Trigonal In7GaP5As3 from first principles

The starting structure is that of InP (P6_3mc), with 1/8 of the In replaced by Ga and 3/8 of the P replaced by As in one ordered arrangement.

The geometry is from r2SCAN (VASP, 520 eV cutoff) under symmetry constraints. Single-point runs followed with the hybrid HSE06 (VASP). Values from PBEsol (VASP) follow a separate relaxation.

Computing times, on virtual CPUs of a shared Intel Xeon server
Method | k-points | One run
r2SCAN (VASP) | 8×8×1 | 4.1 min on 4 CPUs
PBEsol (VASP) | 8×8×1 | 3.5 min on 2 CPUs
revTPSS (VASP) | 8×8×1 | 28 min on 2 CPUs
M06-2X (VASP) | 4×4×1 | 6.1 min on 16 CPUs
HSE06 (VASP) | 4×4×1 | 4.4 min on 16 CPUs
One run is the wall time to compute the 16-atom cell from scratch, at fixed geometry with those k-points, plus any analysis of its bands, orbitals and charges, which differs between methods.

The formation energy's elemental references include orthorhombic P.

The crystal is trigonal (P3m1). Its primitive cell in fractional coordinates:
a, b, c = 4.18, 4.18, 27.519 Å; α, β, γ = 90°, 90°, 120°
P 0.6667 0.3333 0.0929
P 0 0 0.4719
P 0.6667 0.3333 0.3477
P 0 0 0.7139
P 0.6667 0.3333 0.838
Ga 0 0 0.6275
As 0 0 0.2197
As 0.6667 0.3333 0.5994
As 0 0 0.9649
In 0 0 0.1238
In 0.6667 0.3333 0.9999
In 0 0 0.3788
In 0.6667 0.3333 0.2548
In 0.6667 0.3333 0.5029
In 0 0 0.869
In 0.6667 0.3333 0.7449

Method | Band gap (eV) | Formation energy (eV/atom) | Volume per atom (Å³) | Harmonic-mean electron mass (m_e)
r2SCAN | 0.50 | −0.371 | 26.03 | 0.060
HSE06 | 0.89 | n/a | n/a | n/a
PBEsol | 0.07 | −0.200 | 25.72 | n/a

In r2SCAN the gap is direct; the valence edge is mainly As p and P p. M06-2X typically makes a semiconductor's gap 2.3 eV too wide. The hybrid M06-2X in the program VASP disagrees on the band gap, giving 3.53 eV.

At 0 K, the machine-learned potential PET-OMat-S+D3(BJ) finds no imaginary vibration in a supercell of 64 atoms.